Crystal record: TiNiFe2Ir2Al2 (P-4m2)

TiNiFe2Ir2Al2 was built from TiMnFe2Ir2Al2 (P-4m2) by rearranging the Al and Ti atoms into a pattern of space group P-4m2, then replacing Mn by Ni.

PBEsol: plane-wave DFT (VASP), gave the structure
SevenNet-l3i5: machine-learned potential, relaxed for itself
rSCAN: meta-GGA DFT (GPAW), at the PBEsol geometry

Computing times, on virtual CPUs of a shared Intel Xeon server
Method | k-points | One run
PBEsol (VASP) | 10×10×7 | not given
rSCAN (GPAW) | 10×10×7 | 6.6 min on 8 CPUs
mBEEF (VASP) | 10×10×7 | not given
SevenNet-l3i5 | n/a | under 1 s on 1 CPU
PBEsol+DMFT (w2dynamics) | 10×10×8 | not given
One run is the wall time to compute the 8-atom cell from scratch, at fixed geometry with those k-points, plus any analysis of its bands, orbitals and charges, which differs between methods. DMFT's k-points and times are for primitive cells, which can have fewer atoms, and one run covers its bands and all the iterations of its loop.

The anisotropy is the energy with the spins across an axis, as a mean over such directions, less that with them along it. Here that axis is the crystal's main axis of symmetry. It is the spin-orbit part alone, with no dipolar or shape energy, for a perfectly ordered crystal at 0 K, from the magnetic force theorem on a finer k-mesh than the one listed (in the first method, 16×16×11). In tests on 17 metals, PBEsol gave the measured sign for 16, but came within a factor of two for only 10. Bulk TiNiFe2Ir2Al2 was computed with parallel spins. At its relaxed geometry under PBEsol, one antiparallel start ends about 15 meV per magnetic atom lower, so the moment, gap and stability given are not the ground state's.

Property | PBEsol | SevenNet-l3i5 | rSCAN
Formation energy (eV/atom) | −0.500 | −0.558 | n/a
Spin moment per atom (μB) | 0.37 | n/a | 0.66
Volume per atom (Å³) | 12.59 | 12.98 | n/a
Magnetocrystalline anisotropy (positive for an easy axis), in meV/atom | −0.115 | n/a | n/a

It has no band gap in PBEsol. Dynamical mean-field theory (PBEsol+DMFT in w2dynamics; U = 6.6 eV and J = 0.82 eV on Fe d; U = 8.5 eV and J = 0.93 eV on Ni d; U = 3.7 eV and J = 0.57 eV on Ti d) describes the paramagnet at 600 K. Such results depend on U and J. The paramagnet is a Fermi liquid. It has a mass enhancement of 1.9 and unscreened d moments of up to 0.9 μB.

At 0 K, SevenNet-l3i5 finds no imaginary vibration in a supercell of 64 atoms.

The crystal is tetragonal (P-4m2). Its primitive cell in extended XYZ format, in Å:
8
Lattice="0 -4.1776 0 4.1776 0 0 0 0 5.7716" pbc="T T T"
Ti 2.089 -2.089 0
Al 0 0 2.886
Al 0 0 0
Ni 2.089 -2.089 2.886
Fe 0 -2.089 1.512
Fe 2.089 0 4.26
Ir 0 -2.089 4.311
Ir 2.089 0 1.461